Relaxed structures: GaAlSb2

The Al and Ga atoms of GaAlSb2 were arranged in different patterns on the sites that they share. All patterns used one cell of 12 atoms with 6 of these sites, and the atoms and the lattice relaxed.

GaAlSb2 (Cm), Cm order with 56% unlike pairs, relaxed in r2SCAN (VASP):
{"group": "Cm", "cell": {"a": 14.444, "b": 4.361, "c": 12.306, "beta": 115.21}, "sites": [["Al", "2a", 0.1663, 0.5, 0.3331], ["Al", "2a", 0.3331, 0, 0.166], ["Al", "2a", 0.3337, 0, 0.667], ["Ga", "2a", 0.0002, 0, 0.9994], ["Ga", "2a", 0.0003, 0, 0.5008], ["Ga", "2a", 0.1665, 0.5, 0.8333], ["Sb", "2a", 0.0007, 0.5, 0.8758], ["Sb", "2a", 0.1658, 0, 0.2075], ["Sb", "2a", 0.1662, 0, 0.7088], ["Sb", "2a", 0.3336, 0.5, 0.0406], ["Sb", "2a", 0.3337, 0.5, 0.5417], ["Sb", "2a", 0.4998, 0, 0.3761]]}

GaAlSb2 (Cm), Cm order with 56% unlike pairs, relaxed in PBE (VASP):
{"group": "Cm", "cell": {"a": 14.595, "b": 4.407, "c": 12.428, "beta": 115.21}, "sites": [["Al", "2a", 0.1665, 0.5, 0.3333], ["Al", "2a", 0.1668, 0.5, 0.8337], ["Al", "2a", 0.3335, 0, 0.6669], ["Ga", "2a", 0, 0, 0.0004], ["Ga", "2a", 0.3335, 0, 0.1667], ["Ga", "2a", 0.4998, 0.5, 0.4996], ["Sb", "2a", 0, 0.5, 0.6246], ["Sb", "2a", 0.1665, 0, 0.4583], ["Sb", "2a", 0.1665, 0, 0.9586], ["Sb", "2a", 0.3334, 0.5, 0.2914], ["Sb", "2a", 0.3337, 0.5, 0.792], ["Sb", "2a", 0.4998, 0, 0.1247]]}

GaAlSb2 (Cm), relaxed in r2SCAN (VASP):
{"group": "Cm", "cell": {"a": 7.54, "b": 4.361, "c": 7.539, "beta": 109.42}, "sites": [["Al", "2a", 0.0002, 0, 0.001], ["Ga", "2a", 0.0001, 0.5, 0.5003], ["Sb", "2a", 0.3749, 0.5, 0.6244], ["Sb", "2a", 0.3753, 0, 0.1261]]}

GaAlSb2 (Cm), Cm order with 39% unlike pairs, relaxed in r2SCAN (VASP):
{"group": "Cm", "cell": {"a": 14.443, "b": 4.361, "c": 12.307, "beta": 115.22}, "sites": [["Al", "2a", 0.0002, 0, 0.5002], ["Al", "2a", 0.1664, 0.5, 0.3324], ["Al", "2a", 0.3335, 0, 0.668], ["Ga", "2a", 0.1667, 0.5, 0.8347], ["Ga", "2a", 0.3327, 0, 0.1655], ["Ga", "2a", 0.4994, 0.5, 0.0001], ["Sb", "2a", 0.0005, 0.5, 0.6261], ["Sb", "2a", 0.1659, 0, 0.9585], ["Sb", "2a", 0.1671, 0, 0.4582], ["Sb", "2a", 0.3329, 0.5, 0.793], ["Sb", "2a", 0.3334, 0.5, 0.2903], ["Sb", "2a", 0.499, 0, 0.1239]]}

GaAlSb2 (Cm), Cm order with 39% unlike pairs, relaxed in PBE (VASP):
{"group": "Cm", "cell": {"a": 14.594, "b": 4.407, "c": 12.427, "beta": 115.21}, "sites": [["Al", "2a", 0.1664, 0.5, 0.333], ["Al", "2a", 0.3333, 0, 0.6674], ["Al", "2a", 0.5, 0.5, 0.5002], ["Ga", "2a", 0.1667, 0.5, 0.8342], ["Ga", "2a", 0.333, 0, 0.1661], ["Ga", "2a", 0.4996, 0.5, 0.0001], ["Sb", "2a", 0, 0.5, 0.6254], ["Sb", "2a", 0.1662, 0, 0.9584], ["Sb", "2a", 0.1667, 0, 0.4583], ["Sb", "2a", 0.3331, 0.5, 0.7921], ["Sb", "2a", 0.3332, 0.5, 0.2912], ["Sb", "2a", 0.4995, 0, 0.1246]]}
